Relaxed structures: Li2Ge4O9

In Li2Ge4O9, every Li atom was replaced by Na or Ag. Each began in the structure of Li2Ge4O9, and the atoms and the lattice relaxed within its symmetry.

Li2Ge4O9 (Pca21), relaxed in HSE06:
{"group": "Pca2_1", "cell": {"a": 15.959, "b": 4.641, "c": 9.339}, "sites": [["Ge", "4a", 0.0947, 0.9726, 0.055], ["Ge", "4a", 0.0986, 0.9952, 0.4747], ["Ge", "4a", 0.157, 0.4782, 0.2649], ["Ge", "4a", 0.2039, 0.9843, 0.766], ["Li", "4a", 0.015, 0.5991, 0.7221], ["Li", "4a", 0.2338, 0.4386, 0.5341], ["O", "4a", 0.0039, 0.8487, 0.5425], ["O", "4a", 0.0707, 0.2496, 0.3465], ["O", "4a", 0.0727, 0.6943, 0.1757], ["O", "4a", 0.1255, 0.8452, 0.8833], ["O", "4a", 0.1461, 0.1597, 0.6272], ["O", "4a", 0.1598, 0.7014, 0.4298], ["O", "4a", 0.1649, 0.2393, 0.1046], ["O", "4a", 0.2367, 0.2399, 0.3554], ["O", "4a", 0.2425, 0.7022, 0.1848]]}

Li2Ge4O9 (Pca21), relaxed in PBEsol:
{"group": "Pca2_1", "cell": {"a": 15.869, "b": 4.655, "c": 9.329}, "sites": [["Ge", "4a", 0.094, 0.9729, 0.0547], ["Ge", "4a", 0.0994, 0.9996, 0.4742], ["Ge", "4a", 0.1551, 0.4809, 0.2643], ["Ge", "4a", 0.2052, 0.9854, 0.7661], ["Li", "4a", 0.0211, 0.5967, 0.7252], ["Li", "4a", 0.234, 0.4406, 0.5341], ["O", "4a", 0.0047, 0.8415, 0.5415], ["O", "4a", 0.0678, 0.2546, 0.3468], ["O", "4a", 0.0693, 0.6965, 0.1768], ["O", "4a", 0.1254, 0.8385, 0.8822], ["O", "4a", 0.1458, 0.1689, 0.6288], ["O", "4a", 0.1619, 0.7051, 0.4302], ["O", "4a", 0.1653, 0.2412, 0.1031], ["O", "4a", 0.2352, 0.2412, 0.3576], ["O", "4a", 0.2411, 0.7049, 0.181]]}

Li2Ge4O9 (Pca21), relaxed in r2SCAN:
{"group": "Pca2_1", "cell": {"a": 15.887, "b": 4.635, "c": 9.319}, "sites": [["Ge", "4a", 0.0941, 0.9751, 0.0548], ["Ge", "4a", 0.0987, 0.9983, 0.4746], ["Ge", "4a", 0.1561, 0.4814, 0.2645], ["Ge", "4a", 0.2041, 0.9865, 0.766], ["Li", "4a", 0.0194, 0.5924, 0.7255], ["Li", "4a", 0.2342, 0.4416, 0.5336], ["O", "4a", 0.0044, 0.8426, 0.5414], ["O", "4a", 0.0693, 0.2537, 0.3469], ["O", "4a", 0.071, 0.6983, 0.1766], ["O", "4a", 0.1253, 0.8425, 0.883], ["O", "4a", 0.1454, 0.1664, 0.628], ["O", "4a", 0.161, 0.7056, 0.4297], ["O", "4a", 0.1648, 0.243, 0.1034], ["O", "4a", 0.2364, 0.243, 0.3558], ["O", "4a", 0.2419, 0.7061, 0.1828]]}

Li2Ge4O9 (Pca21), relaxed in HISS:
{"group": "Pca2_1", "cell": {"a": 15.895, "b": 4.616, "c": 9.299}, "sites": [["Ge", "4a", 0.0948, 0.9719, 0.0551], ["Ge", "4a", 0.0984, 0.9934, 0.4748], ["Ge", "4a", 0.1575, 0.4765, 0.2649], ["Ge", "4a", 0.2035, 0.9836, 0.7658], ["Li", "4a", 0.0146, 0.5998, 0.7228], ["Li", "4a", 0.2339, 0.4377, 0.5338], ["O", "4a", 0.0036, 0.8514, 0.543], ["O", "4a", 0.0716, 0.2467, 0.3461], ["O", "4a", 0.0739, 0.6928, 0.175], ["O", "4a", 0.1253, 0.8481, 0.8834], ["O", "4a", 0.1462, 0.156, 0.6264], ["O", "4a", 0.1591, 0.7003, 0.4291], ["O", "4a", 0.165, 0.2367, 0.1055], ["O", "4a", 0.2371, 0.2384, 0.3546], ["O", "4a", 0.2429, 0.7007, 0.1862]]}

Na2Ge4O9 (Pca21), relaxed in PBEsol:
{"group": "Pca2_1", "cell": {"a": 16.117, "b": 4.801, "c": 9.509}, "sites": [["Ge", "4a", 0.0918, 0.0166, 0.4711], ["Ge", "4a", 0.101, 0.9883, 0.0565], ["Ge", "4a", 0.1517, 0.5188, 0.258], ["Ge", "4a", 0.2091, 0.0044, 0.7656], ["Na", "4a", 0.0472, 0.4539, 0.8064], ["Na", "4a", 0.2235, 0.4515, 0.5388], ["O", "4a", 0.0052, 0.1438, 0.9965], ["O", "4a", 0.0667, 0.7345, 0.1762], ["O", "4a", 0.0749, 0.3033, 0.3594], ["O", "4a", 0.1332, 0.1381, 0.6374], ["O", "4a", 0.1423, 0.8484, 0.8937], ["O", "4a", 0.1545, 0.2919, 0.0976], ["O", "4a", 0.1625, 0.767, 0.4135], ["O", "4a", 0.2286, 0.7743, 0.1697], ["O", "4a", 0.2463, 0.3131, 0.3262]]}

Na2Ge4O9 (Pca21), relaxed in r2SCAN:
{"group": "Pca2_1", "cell": {"a": 16.181, "b": 4.771, "c": 9.503}, "sites": [["Ge", "4a", 0.0924, 0.0128, 0.4704], ["Ge", "4a", 0.0989, 0.99, 0.0553], ["Ge", "4a", 0.153, 0.5152, 0.2583], ["Ge", "4a", 0.2069, 0.0006, 0.7653], ["Na", "4a", 0.0446, 0.4558, 0.8026], ["Na", "4a", 0.2249, 0.4456, 0.5379], ["O", "4a", 0.0042, 0.1449, 0.9974], ["O", "4a", 0.069, 0.7338, 0.176], ["O", "4a", 0.076, 0.2962, 0.3573], ["O", "4a", 0.133, 0.1349, 0.6363], ["O", "4a", 0.1405, 0.8496, 0.8942], ["O", "4a", 0.1544, 0.2867, 0.099], ["O", "4a", 0.1609, 0.7572, 0.4152], ["O", "4a", 0.2316, 0.7645, 0.1744], ["O", "4a", 0.2454, 0.3017, 0.3269]]}

Na2Ge4O9 (Pca21), relaxed in HISS:
{"group": "Pca2_1", "cell": {"a": 16.195, "b": 4.748, "c": 9.499}, "sites": [["Ge", "4a", 0.0933, 0.0109, 0.4701], ["Ge", "4a", 0.0983, 0.9893, 0.0545], ["Ge", "4a", 0.154, 0.5116, 0.2587], ["Ge", "4a", 0.206, 0.9986, 0.7646], ["Na", "4a", 0.0412, 0.4563, 0.8019], ["Na", "4a", 0.2269, 0.4452, 0.5357], ["O", "4a", 0.0037, 0.1372, 0.9983], ["O", "4a", 0.072, 0.7313, 0.1745], ["O", "4a", 0.078, 0.2916, 0.3569], ["O", "4a", 0.1342, 0.1292, 0.6345], ["O", "4a", 0.1401, 0.8557, 0.8943], ["O", "4a", 0.1541, 0.2802, 0.1017], ["O", "4a", 0.159, 0.7509, 0.415], ["O", "4a", 0.2335, 0.7562, 0.1793], ["O", "4a", 0.2442, 0.2924, 0.3264]]}

Ag2Ge4O9 (Pca21), relaxed in PBEsol:
{"group": "Pca2_1", "cell": {"a": 15.781, "b": 4.824, "c": 9.577}, "sites": [["Ag", "4a", 0.0615, 0.4728, 0.7954], ["Ag", "4a", 0.1885, 0.46, 0.5656], ["Ge", "4a", 0.0891, 0.0151, 0.468], ["Ge", "4a", 0.1043, 0.9786, 0.0552], ["Ge", "4a", 0.1506, 0.5084, 0.2526], ["Ge", "4a", 0.2132, 0.9959, 0.7712], ["O", "4a", 0.01, 0.1448, 0.9878], ["O", "4a", 0.0643, 0.7233, 0.1703], ["O", "4a", 0.0708, 0.3036, 0.3562], ["O", "4a", 0.1246, 0.0835, 0.6477], ["O", "4a", 0.1476, 0.8289, 0.8975], ["O", "4a", 0.1609, 0.2776, 0.0991], ["O", "4a", 0.1642, 0.7804, 0.4019], ["O", "4a", 0.227, 0.7695, 0.1643], ["O", "4a", 0.2457, 0.311, 0.3337]]}

Ag2Ge4O9 (Pca21), relaxed in r2SCAN:
{"group": "Pca2_1", "cell": {"a": 16.028, "b": 4.793, "c": 9.607}, "sites": [["Ag", "4a", 0.058, 0.4784, 0.7937], ["Ag", "4a", 0.2001, 0.4413, 0.557], ["Ge", "4a", 0.0893, 0.0116, 0.4689], ["Ge", "4a", 0.1021, 0.9864, 0.055], ["Ge", "4a", 0.1519, 0.5155, 0.2546], ["Ge", "4a", 0.2085, 0.9975, 0.769], ["O", "4a", 0.0089, 0.1416, 0.9871], ["O", "4a", 0.0673, 0.7316, 0.1725], ["O", "4a", 0.0753, 0.3027, 0.3588], ["O", "4a", 0.1224, 0.0794, 0.6473], ["O", "4a", 0.1472, 0.8382, 0.9005], ["O", "4a", 0.1563, 0.2861, 0.1001], ["O", "4a", 0.1616, 0.7745, 0.405], ["O", "4a", 0.2288, 0.7735, 0.1706], ["O", "4a", 0.2479, 0.3109, 0.3264]]}

Ag2Ge4O9 (Pca21), relaxed in HISS:
{"group": "Pca2_1", "cell": {"a": 16.251, "b": 4.768, "c": 9.638}, "sites": [["Ag", "4a", 0.0499, 0.4722, 0.8032], ["Ag", "4a", 0.2139, 0.4314, 0.5448], ["Ge", "4a", 0.0911, 0.0121, 0.4699], ["Ge", "4a", 0.0998, 0.9878, 0.054], ["Ge", "4a", 0.1531, 0.5169, 0.2562], ["Ge", "4a", 0.2059, 0.9976, 0.766], ["O", "4a", 0.0066, 0.1289, 0.9895], ["O", "4a", 0.0714, 0.7335, 0.1727], ["O", "4a", 0.0796, 0.3005, 0.3607], ["O", "4a", 0.1258, 0.0902, 0.6426], ["O", "4a", 0.1451, 0.8524, 0.8995], ["O", "4a", 0.1515, 0.2843, 0.1035], ["O", "4a", 0.1587, 0.7674, 0.4069], ["O", "4a", 0.2308, 0.7688, 0.1777], ["O", "4a", 0.2472, 0.304, 0.3193]]}
